Relaxed structures: PtNi2

A uniaxial stress strained PtNi2 along [100]. Positive strain is tensile. Indices refer to the conventional cell of the ordered crystal (Immm). On the cubic axes of the simpler crystal in which Ni and Pt aren't told apart, [100] is of the type <110>. The atoms and the rest of the lattice relaxed, so that the only stress is the imposed one.

PtNi2 (Immm), -1% uniaxial strain along [100], spin-polarized, relaxed in PBEsol:
{"group": "Immm", "cell": {"a": 2.605, "b": 3.582, "c": 7.744}, "sites": [["Ni", "4i", 0, 0, 0.3295], ["Pt", "2a", 0, 0, 0]]}

PtNi2 (Immm), -2% uniaxial strain along [100], spin-polarized, relaxed in PBEsol:
{"group": "Immm", "cell": {"a": 2.579, "b": 3.602, "c": 7.749}, "sites": [["Ni", "4i", 0, 0, 0.3296], ["Pt", "2a", 0, 0, 0]]}

PtNi2 (Immm), -3% uniaxial strain along [100], spin-polarized, relaxed in PBEsol:
{"group": "Immm", "cell": {"a": 2.553, "b": 3.621, "c": 7.755}, "sites": [["Ni", "4i", 0, 0, 0.3296], ["Pt", "2a", 0, 0, 0]]}

PtNi2 (Immm), -3% uniaxial strain along [100], other dimensions held, spin-polarized, relaxed in PBEsol:
{"group": "Immm", "cell": {"a": 2.553, "b": 3.561, "c": 7.741}, "sites": [["Ni", "4i", 0, 0, 0.3288], ["Pt", "2a", 0, 0, 0]]}
